Relaxed structures: MgZnC2N4

In MgZnC2N4, every Zn atom was replaced by Ca, Cd, Sn or Ba. Each began in the structure of MgZnC2N4, and the atoms and the lattice relaxed within its symmetry.

MgZnC2N4 (R-3m), relaxed in PBEsol (VASP):
{"group": "R-3m", "cell": {"a": 3.242, "c": 28.143}, "sites": [["C", "6c", 0, 0, 0.2505], ["Mg", "3b", 0, 0, 0.5], ["N", "6c", 0, 0, 0.2067], ["N", "6c", 0, 0, 0.2943], ["Zn", "3a", 0, 0, 0]]}

MgZnC2N4 (R-3m), relaxed in r2SCAN (VASP):
{"group": "R-3m", "cell": {"a": 3.248, "c": 28.149}, "sites": [["C", "6c", 0, 0, 0.2503], ["Mg", "3b", 0, 0, 0.5], ["N", "6c", 0, 0, 0.2067], ["N", "6c", 0, 0, 0.2939], ["Zn", "3a", 0, 0, 0]]}

MgZnC2N4 (R-3m), relaxed in mBEEF (VASP):
{"group": "R-3m", "cell": {"a": 3.28, "c": 28.123}, "sites": [["C", "6c", 0, 0, 0.2501], ["Mg", "3b", 0, 0, 0.5], ["N", "6c", 0, 0, 0.2066], ["N", "6c", 0, 0, 0.2937], ["Zn", "3a", 0, 0, 0]]}

MgZnC2N4 (R-3m), relaxed in WC (SIESTA):
{"group": "R-3m", "cell": {"a": 3.247, "c": 28.377}, "sites": [["C", "6c", 0, 0, 0.2506], ["Mg", "3b", 0, 0, 0.5], ["N", "6c", 0, 0, 0.2065], ["N", "6c", 0, 0, 0.2949], ["Zn", "3a", 0, 0, 0]]}

CaMgC2N4 (R-3m), relaxed in r2SCAN (VASP):
{"group": "R-3m", "cell": {"a": 3.463, "c": 29.193}, "sites": [["C", "6c", 0, 0, 0.246], ["Ca", "3a", 0, 0, 0], ["Mg", "3b", 0, 0, 0.5], ["N", "6c", 0, 0, 0.2038], ["N", "6c", 0, 0, 0.2879]]}

CaMgC2N4 (R-3m), relaxed in mBEEF (VASP):
{"group": "R-3m", "cell": {"a": 3.498, "c": 29.211}, "sites": [["C", "6c", 0, 0, 0.2457], ["Ca", "3a", 0, 0, 0], ["Mg", "3b", 0, 0, 0.5], ["N", "6c", 0, 0, 0.2037], ["N", "6c", 0, 0, 0.2876]]}

CaMgC2N4 (R-3m), relaxed in WC (SIESTA):
{"group": "R-3m", "cell": {"a": 3.47, "c": 29.241}, "sites": [["C", "6c", 0, 0, 0.2466], ["Ca", "3a", 0, 0, 0], ["Mg", "3b", 0, 0, 0.5], ["N", "6c", 0, 0, 0.2035], ["N", "6c", 0, 0, 0.2894]]}

MgCdC2N4 (R-3m), relaxed in r2SCAN (VASP):
{"group": "R-3m", "cell": {"a": 3.403, "c": 28.907}, "sites": [["C", "6c", 0, 0, 0.2469], ["Cd", "3a", 0, 0, 0], ["Mg", "3b", 0, 0, 0.5], ["N", "6c", 0, 0, 0.2043], ["N", "6c", 0, 0, 0.2893]]}

MgCdC2N4 (R-3m), relaxed in mBEEF (VASP):
{"group": "R-3m", "cell": {"a": 3.432, "c": 28.856}, "sites": [["C", "6c", 0, 0, 0.2469], ["Cd", "3a", 0, 0, 0], ["Mg", "3b", 0, 0, 0.5], ["N", "6c", 0, 0, 0.2044], ["N", "6c", 0, 0, 0.2893]]}

MgCdC2N4 (R-3m), relaxed in WC (SIESTA):
{"group": "R-3m", "cell": {"a": 3.403, "c": 29.055}, "sites": [["C", "6c", 0, 0, 0.2473], ["Cd", "3a", 0, 0, 0], ["Mg", "3b", 0, 0, 0.5], ["N", "6c", 0, 0, 0.204], ["N", "6c", 0, 0, 0.2905]]}

MgSnC2N4 (R-3m), unstable to distortion according to a learned potential, relaxed in r2SCAN (VASP):
{"group": "R-3m", "cell": {"a": 3.492, "c": 30.163}, "sites": [["C", "6c", 0, 0, 0.2434], ["Mg", "3b", 0, 0, 0.5], ["N", "6c", 0, 0, 0.2025], ["N", "6c", 0, 0, 0.2842], ["Sn", "3a", 0, 0, 0]]}

MgSnC2N4 (R-3m), unstable to distortion according to a learned potential, relaxed in mBEEF (VASP):
{"group": "R-3m", "cell": {"a": 3.527, "c": 29.99}, "sites": [["C", "6c", 0, 0, 0.2436], ["Mg", "3b", 0, 0, 0.5], ["N", "6c", 0, 0, 0.2026], ["N", "6c", 0, 0, 0.2845], ["Sn", "3a", 0, 0, 0]]}

MgSnC2N4 (R-3m), unstable to distortion according to a learned potential, relaxed in WC (SIESTA):
{"group": "R-3m", "cell": {"a": 3.509, "c": 30.246}, "sites": [["C", "6c", 0, 0, 0.2439], ["Mg", "3b", 0, 0, 0.5], ["N", "6c", 0, 0, 0.2022], ["N", "6c", 0, 0, 0.2855], ["Sn", "3a", 0, 0, 0]]}

BaMgC2N4 (R-3m), unstable to distortion according to a learned potential, relaxed in r2SCAN (VASP):
{"group": "R-3m", "cell": {"a": 3.696, "c": 30.783}, "sites": [["Ba", "3a", 0, 0, 0], ["C", "6c", 0, 0, 0.2403], ["Mg", "3b", 0, 0, 0.5], ["N", "6c", 0, 0, 0.2002], ["N", "6c", 0, 0, 0.2802]]}

BaMgC2N4 (R-3m), unstable to distortion according to a learned potential, relaxed in mBEEF (VASP):
{"group": "R-3m", "cell": {"a": 3.734, "c": 30.613}, "sites": [["Ba", "3a", 0, 0, 0], ["C", "6c", 0, 0, 0.2406], ["Mg", "3b", 0, 0, 0.5], ["N", "6c", 0, 0, 0.2003], ["N", "6c", 0, 0, 0.2806]]}

BaMgC2N4 (R-3m), unstable to distortion according to a learned potential, relaxed in WC (SIESTA):
{"group": "R-3m", "cell": {"a": 3.742, "c": 30.584}, "sites": [["Ba", "3a", 0, 0, 0], ["C", "6c", 0, 0, 0.2411], ["Mg", "3b", 0, 0, 0.5], ["N", "6c", 0, 0, 0.1997], ["N", "6c", 0, 0, 0.2821]]}

MgCdC2N4 (R-3m), held on the lattice of MgZnC2N4, relaxed in PBEsol (VASP):
{"group": "R-3m", "cell": {"a": 3.242, "c": 28.143}, "sites": [["C", "6c", 0, 0, 0.2464], ["Cd", "3a", 0, 0, 0], ["Mg", "3b", 0, 0, 0.5], ["N", "6c", 0, 0, 0.203], ["N", "6c", 0, 0, 0.2898]]}

MgCdC2N4 (R-3m), held on the lattice of MgZnC2N4, relaxed in r2SCAN (VASP):
{"group": "R-3m", "cell": {"a": 3.248, "c": 28.148}, "sites": [["C", "6c", 0, 0, 0.2462], ["Cd", "3a", 0, 0, 0], ["Mg", "3b", 0, 0, 0.5], ["N", "6c", 0, 0, 0.203], ["N", "6c", 0, 0, 0.2893]]}

MgCdC2N4 (R-3m), held on the lattice of MgZnC2N4, relaxed in mBEEF (VASP):
{"group": "R-3m", "cell": {"a": 3.28, "c": 28.123}, "sites": [["C", "6c", 0, 0, 0.2464], ["Cd", "3a", 0, 0, 0], ["Mg", "3b", 0, 0, 0.5], ["N", "6c", 0, 0, 0.2032], ["N", "6c", 0, 0, 0.2894]]}

MgCdC2N4 (R-3m), held on the lattice of MgZnC2N4, relaxed in WC (SIESTA):
{"group": "R-3m", "cell": {"a": 3.246, "c": 28.378}, "sites": [["C", "6c", 0, 0, 0.2466], ["Cd", "3a", 0, 0, 0], ["Mg", "3b", 0, 0, 0.5], ["N", "6c", 0, 0, 0.2028], ["N", "6c", 0, 0, 0.2904]]}
